Crystal record: Ca5MgSe6 (Cm)

Ca5MgSe6 was derived from MgSe (F-43m) by replacing 83.3% of the Mg by Ca in an ordered pattern.

We optimised the atoms and lattice with plane-wave r2SCAN in our DFT code, keeping the symmetry. We then ran the hybrid HSE06 (our DFT code) on the result. For comparison we relaxed it with PBEsol (our DFT code).

Computing times, on virtual CPUs of a shared Intel Xeon server
Method | k-points | One run
r2SCAN (our DFT code) | 4×4×4 | 4.2 min on 2 CPUs
PBEsol (our DFT code) | 4×4×4 | 3.3 min on 1 CPU
r2SCAN+rVV10 (VASP) | 4×4×4 | not given
rMS-RPBEl (VASP) | 4×4×4 | not given
r2SCANh (VASP) | 2×2×2 | not given
HSE06 (our DFT code) | 2×2×2 | 2.1 min on 1 CPU
One run is the wall time to compute the 12-atom cell from scratch, at fixed geometry with those k-points, plus any analysis of its bands, orbitals and charges, which differs between methods.

Property | Method and value
Band gap (eV) | r2SCAN gives 3.53, HSE06 gives 3.92, PBEsol gives 2.95
Formation energy (eV/atom) | r2SCAN gives −1.913, PBEsol gives −1.630
Volume per atom (Å³) | r2SCAN gives 33.62, PBEsol gives 32.87
Mean static permittivity | r2SCAN gives 6.2, PBEsol gives 6.6
Bulk modulus (GPa) | PBEsol gives 36
Harmonic-mean electron mass (m_e) | r2SCAN gives 0.313

In r2SCAN the gap is nearly direct in this ordered cell; the valence edge is mainly Se p; the conduction edge is mainly Ca s and Se s.

At 0 K, r2SCAN finds no imaginary vibration at the zone centre. Its r2SCAN energy of mixing from MgSe and CaSe in the F-43m structure is +14 meV/atom.

The crystal is monoclinic (Cm). Its primitive cell in extended XYZ format, in Å:
12
Lattice="3.2397 -6.4788 3.2049 3.2391 3.2391 -6.4099 3.2381 3.2381 6.4087" pbc="T T T"
Ca 6.436 -3.183 -3.215
Ca 3.241 3.219 0.012
Ca 3.219 0.001 3.217
Ca 3.296 -0.043 -3.215
Ca 6.48 0.001 6.388
Mg 6.483 0.004 0.018
Se 1.639 1.599 -1.644
Se 7.981 -1.511 1.526
Se 4.968 1.502 1.526
Se 1.599 -1.6 1.561
Se 4.97 -1.509 -1.471
Se 4.752 -1.727 4.906